Relaxed structures: Ti2ZrS3Se3

A uniaxial stress strained Ti2ZrS3Se3 along [1-100]. Positive strain is tensile. The atoms and the rest of the lattice relaxed, so that the only stress is the imposed one.

Ti2ZrS3Se3 (P3m1), relaxed in rev-vdW-DF2 (VASP):
{"group": "P3m1", "cell": {"a": 3.531, "c": 17.643}, "sites": [["S", "1b", "1/3", "2/3", 0.0809], ["S", "1b", "1/3", "2/3", 0.4087], ["S", "1c", "2/3", "1/3", 0.9257], ["Se", "1b", "1/3", "2/3", 0.7646], ["Se", "1c", "2/3", "1/3", 0.2437], ["Se", "1c", "2/3", "1/3", 0.5711], ["Ti", "1a", 0, 0, 0.0034], ["Ti", "1a", 0, 0, 0.334], ["Zr", "1a", 0, 0, 0.6679]]}

Ti2ZrS3Se3 (P3m1), +1.5% uniaxial strain along [1-100], relaxed in rev-vdW-DF2 (VASP):
{"group": "Cm", "cell": {"a": 6.208, "b": 3.523, "c": 17.569, "beta": 90.27}, "sites": [["S", "2a", 0.1664, 0.5, 0.9192], ["S", "2a", 0.1666, 0.5, 0.5917], ["S", "2a", 0.3336, 0, 0.074], ["Se", "2a", 0.1673, 0.5, 0.2357], ["Se", "2a", 0.3329, 0, 0.4286], ["Se", "2a", 0.3332, 0, 0.7562], ["Ti", "2a", 0.4999, 0.5, 0.6661], ["Ti", "2a", 0.5, 0.5, 0.9965], ["Zr", "2a", 0.0001, 0, 0.332]]}

Ti2ZrS3Se3 (P3m1), +3% uniaxial strain along [1-100], relaxed in rev-vdW-DF2 (VASP):
{"group": "Cm", "cell": {"a": 6.3, "b": 3.514, "c": 17.504, "beta": 90.5}, "sites": [["S", "2a", 0.1662, 0.5, 0.9193], ["S", "2a", 0.1667, 0.5, 0.5922], ["S", "2a", 0.3337, 0, 0.0735], ["Se", "2a", 0.1681, 0.5, 0.2359], ["Se", "2a", 0.3322, 0, 0.4284], ["Se", "2a", 0.333, 0, 0.7561], ["Ti", "2a", 0.0003, 0, 0.9963], ["Ti", "2a", 0.4997, 0.5, 0.6662], ["Zr", "2a", 0.0001, 0, 0.332]]}

Ti2ZrS3Se3 (P3m1), +4.5% uniaxial strain along [1-100], relaxed in rev-vdW-DF2 (VASP):
{"group": "Cm", "cell": {"a": 6.392, "b": 3.506, "c": 17.443, "beta": 90.66}, "sites": [["S", "2a", 0.1661, 0.5, 0.9194], ["S", "2a", 0.1668, 0.5, 0.5927], ["S", "2a", 0.3339, 0, 0.073], ["Se", "2a", 0.1689, 0.5, 0.2361], ["Se", "2a", 0.3312, 0, 0.4281], ["Se", "2a", 0.3331, 0, 0.7561], ["Ti", "2a", 0.0014, 0, 0.9962], ["Ti", "2a", 0.4986, 0.5, 0.6663], ["Zr", "2a", 0.5, 0.5, 0.332]]}

Ti2ZrS3Se3 (P3m1), +4.5% uniaxial strain along [1-100], other dimensions held, relaxed in rev-vdW-DF2 (VASP):
{"group": "Cm", "cell": {"a": 6.391, "b": 3.531, "c": 17.641, "beta": 90.0}, "sites": [["S", "2a", 0.1676, 0.5, 0.9207], ["S", "2a", 0.1689, 0.5, 0.5936], ["S", "2a", 0.3316, 0, 0.0722], ["Se", "2a", 0.1708, 0.5, 0.2375], ["Se", "2a", 0.329, 0, 0.4268], ["Se", "2a", 0.3315, 0, 0.7549], ["Ti", "2a", 0.0021, 0, 0.9964], ["Ti", "2a", 0.4987, 0.5, 0.6661], ["Zr", "2a", 0.4998, 0.5, 0.332]]}
